Relaxed structures: RbNaCO3

A uniaxial stress strained RbNaCO3 along [0001]. Positive strain is tensile. The atoms and the rest of the lattice relaxed, so that the only stress is the imposed one.

RbNaCO3 (P3m1), unstable to distortion according to a learned potential, relaxed in PBEsol (Quantum ESPRESSO):
{"group": "P3m1", "cell": {"a": 5.554, "c": 7.1}, "sites": [["C", "1a", 0, 0, 0.2935], ["C", "1c", "2/3", "1/3", 0.7132], ["Na", "1a", 0, 0, 0.6701], ["Na", "1b", "1/3", "2/3", 0.504], ["O", "3d", 0.1348, 0.2696, 0.2954], ["O", "3d", 0.5318, 0.0635, 0.7114], ["Rb", "1b", "1/3", "2/3", 0.0001], ["Rb", "1c", "2/3", "1/3", 0.2986]]}

RbNaCO3 (P3m1), -0.5% uniaxial strain along [0001], relaxed in PBEsol (Quantum ESPRESSO):
{"group": "P3m1", "cell": {"a": 5.558, "c": 7.064}, "sites": [["C", "1a", 0, 0, 0.2935], ["C", "1c", "2/3", "1/3", 0.7135], ["Na", "1a", 0, 0, 0.6705], ["Na", "1b", "1/3", "2/3", 0.5042], ["O", "3d", 0.1347, 0.2694, 0.2954], ["O", "3d", 0.5319, 0.0638, 0.7118], ["Rb", "1b", "1/3", "2/3", 0.0002], ["Rb", "1c", "2/3", "1/3", 0.2967]]}

RbNaCO3 (P3m1), -1% uniaxial strain along [0001], relaxed in PBEsol (Quantum ESPRESSO):
{"group": "P3m1", "cell": {"a": 5.563, "c": 7.029}, "sites": [["C", "1a", 0, 0, 0.2934], ["C", "1c", "2/3", "1/3", 0.7138], ["Na", "1a", 0, 0, 0.6708], ["Na", "1b", "1/3", "2/3", 0.5043], ["O", "3d", 0.1346, 0.2691, 0.2954], ["O", "3d", 0.532, 0.064, 0.7121], ["Rb", "1b", "1/3", "2/3", 0.0003], ["Rb", "1c", "2/3", "1/3", 0.2949]]}

RbNaCO3 (P3m1), -1.5% uniaxial strain along [0001], relaxed in PBEsol (Quantum ESPRESSO):
{"group": "P3m1", "cell": {"a": 5.568, "c": 6.993}, "sites": [["C", "1a", 0, 0, 0.2933], ["C", "1c", "2/3", "1/3", 0.7141], ["Na", "1a", 0, 0, 0.6713], ["Na", "1b", "1/3", "2/3", 0.5045], ["O", "3d", 0.1344, 0.2689, 0.2954], ["O", "3d", 0.5321, 0.0643, 0.7124], ["Rb", "1b", "1/3", "2/3", 0.0005], ["Rb", "1c", "2/3", "1/3", 0.293]]}

RbNaCO3 (P3m1), -1.5% uniaxial strain along [0001], other dimensions held, relaxed in PBEsol (Quantum ESPRESSO):
{"group": "P3m1", "cell": {"a": 5.554, "c": 6.993}, "sites": [["C", "1a", 0, 0, 0.2934], ["C", "1c", "2/3", "1/3", 0.714], ["Na", "1a", 0, 0, 0.6716], ["Na", "1b", "1/3", "2/3", 0.5044], ["O", "3d", 0.1347, 0.2695, 0.2954], ["O", "3d", 0.5318, 0.0637, 0.7124], ["Rb", "1b", "1/3", "2/3", 0.0005], ["Rb", "1c", "2/3", "1/3", 0.2927]]}
